Crystal record: TaAsBr (P-6m2)

TaAsBr was built from TaAsI (P-6m2; itself made from NbSe2 by substitution) by replacing I by Br.

How was it computed?
Structure relaxed by PBE+D3(BJ) in the program VASP. Relaxed separately: LDA (GPAW).

Computing times, on virtual CPUs of a shared server
Method | k-points | One run
PBE+D3(BJ) (VASP) | 11×11×3 | not given
LDA (GPAW) | 11×11×3 | 43 s on 2 CPUs
r2SCAN (GPAW) | 11×11×3 | 3.1 min on 2 CPUs
One run is the wall time to compute the 6-atom cell from scratch, at fixed geometry with those k-points, plus any analysis of its bands, orbitals and charges, which differs between methods.

The cell's proportions changed by 25% as it relaxed. The density of states is a broadened average over interpolated bands, and can be 20% or more from the value at the Fermi level itself. The formation energy's elemental references include the Br2 molecule.

Where are the atoms?
Hexagonal, P-6m2 (No. 187), with a = 3.191 Å, c = 13.968 Å
As 2g (0, 0, 0.1401)
Br 2h (1/3, 2/3, 0.3628)
Ta 1f (2/3, 1/3, 1/2), 1e (2/3, 1/3, 0)

What does the calculation predict?
Formation energy (eV/atom): PBE+D3(BJ) gives −0.293, LDA gives −0.405
Volume per atom (Å³): PBE+D3(BJ) gives 20.52, LDA gives 20.01
Density of states at E_F (states/eV per atom): PBE+D3(BJ) gives 0.54, LDA gives 0.52

It has no band gap in PBE+D3(BJ), and the states at the Fermi level are mainly Ta d.

What is known of its stability?
At 0 K, local-orbital LDA in the program SIESTA finds no imaginary vibration at the zone centre.